Crystal record: Nb2FeNi9 (P4/mmm)

Nb2FeNi9 was derived from Zr2FeNi9 (P4/mmm) by replacing Zr by Nb.

We optimised the atoms and lattice with plane-wave r2SCAN, keeping the symmetry. For comparison we relaxed it with the hybrid HSE06, PBEsol and the machine-learned potential MACE-MPA-0.

Computing times, on virtual CPUs of a shared AMD EPYC server
Method | k-points | One run
r2SCAN | 8×8×3 | 2.1 min on 1 CPU
PBEsol | 8×8×3 | 74 s on 1 CPU
r2SCAN+rVV10 | 8×8×3 | 78 s on 1 CPU
HISS | 8×8×3 | 5.1 min on 12 CPUs
HSE06 | 8×8×3 | 1.9 min on 12 CPUs
MACE-MPA-0 | n/a | under 1 s on 1 CPU
One run is the wall time to compute the 12-atom cell from scratch, at fixed geometry with those k-points, plus any analysis of its bands, orbitals and charges, which differs between methods.

r2SCAN tends to overstate a metal's moments. HSE06 tends to make a metal's bands too wide and its moments too large, so a GGA is often nearer to measurement. The density of states is a broadened average over interpolated bands, and can be 20% or more from the value at the Fermi level itself. Bulk Nb2FeNi9 was computed with parallel spins. At its relaxed geometry under PBEsol, one antiparallel start ends within 15 meV per magnetic atom, so the true order is left open.

Property | r2SCAN | HSE06 | PBEsol | MACE-MPA-0
Formation energy (eV/atom) | −0.153 | n/a | −0.182 | −0.156
Spin moment per atom (μB) | 0.40 | 0.51 | 0.35 | n/a
Volume per atom (Å³) | 11.69 | n/a | 11.52 | 12.14
Bulk modulus (GPa) | n/a | n/a | n/a | 207
Density of states within 0.4 eV of E_F (states/eV per atom) | 1.04 | 0.48 | 1.11 | n/a
Highest phonon at Γ (cm⁻¹) | n/a | n/a | 268 | 252

It has no band gap in r2SCAN, and the states at the Fermi level are mainly Ni d and Nb d. It has none in HISS or HSE06 either.

At 0 K, PBEsol finds no imaginary vibration at the zone centre.

The crystal is tetragonal (P4/mmm). Its primitive cell in fractional coordinates:
a, b, c = 3.608, 3.608, 10.772 Å; α, β, γ = 90°, 90°, 90°
Fe 0 0 0
Ni 0.5 0.5 0
Ni 0 0.5 0.5
Ni 0.5 0 0.5
Ni 0.5 0.5 0.3324
Ni 0.5 0.5 0.6676
Ni 0 0.5 0.1606
Ni 0 0.5 0.8394
Ni 0.5 0 0.1606
Ni 0.5 0 0.8394
Nb 0 0 0.3255
Nb 0 0 0.6745